Crystal record: Y2CoNi4Si3 (P-4m2)

Y2CoNi4Si3 was modelled from Y2CoNi4Ge3 (P-4m2) by replacing Ge by Si.

VASP relaxed the cell in PBEsol, with PBE PAW potentials (Si, Co, Ni, Y_sv), a 500 eV cutoff, Gaussian smearing of 0.1 eV. That geometry also served for mBEEF (VASP). A copy was also relaxed with the machine-learned potential PET-OMat-S and r2SCAN (VASP).

Computing times, on virtual CPUs of a shared AMD EPYC server
Method | k-points | One run
PBEsol (VASP) | 8×8×3 | not given
r2SCAN (VASP) | 8×8×3 | not given
mBEEF (VASP) | 8×8×3 | not given
PET-OMat-S | n/a | under 1 s on 1 CPU
PBEsol+DMFT (w2dynamics) | 10×10×4 | 12 min on 16 CPUs
One run is the wall time to compute the 10-atom cell from scratch, at fixed geometry with those k-points, plus any analysis of its bands, orbitals and charges, which differs between methods. DMFT's k-points and times are for primitive cells, which can have fewer atoms, and one run covers its bands and all the iterations of its loop.

In a related crystal, the spin moment per atom still moved on a denser k-mesh. mBEEF is a meta-GGA that was fitted to molecules, solids and adsorption together. The density of states is a broadened average over interpolated bands, and can be 20% or more from the value at the Fermi level itself. The spins were started parallel, and another order may lie lower.

Property | PBEsol | PET-OMat-S | r2SCAN | mBEEF
Formation energy (eV/atom) | −0.741 | −0.692 | −0.729 | n/a
Spin moment per atom (μB) | 0.21 | n/a | 0.24 | 0.22
Volume per atom (Å³) | 14.37 | 14.77 | 14.71 | n/a
Bulk modulus (GPa) | n/a | 136 | n/a | n/a
Density of states at E_F (states/eV per atom) | 0.83 | n/a | 0.63 | 0.61

It has no band gap in PBEsol, and the states at the Fermi level are mainly Ni d and Co d. Dynamical mean-field theory (PBEsol+DMFT in w2dynamics; U = 7.3 eV and J = 0.88 eV on Co d; U = 8.5 eV and J = 0.93 eV on Ni d) describes the paramagnet at 600 K. Such results depend on U and J. The paramagnet is a metal whose quasiparticles are damped, so its mass enhancement is rough. It has a mass enhancement of 2.1 and unscreened d moments of up to 1.1 μB.

At 0 K, PET-OMat-S finds no imaginary vibration in a supercell of 40 atoms.

The crystal is tetragonal (P-4m2). Its primitive cell in fractional coordinates:
a, b, c = 3.895, 3.895, 9.474 Å; α, β, γ = 90°, 90°, 90°
Co 0 0 0
Ni 0.5 0.5 0.5
Ni 0 0 0.5
Ni 0 0.5 0.8702
Ni 0.5 0 0.1298
Si 0.5 0.5 0
Si 0 0.5 0.629
Si 0.5 0 0.371
Y 0 0.5 0.2477
Y 0.5 0 0.7523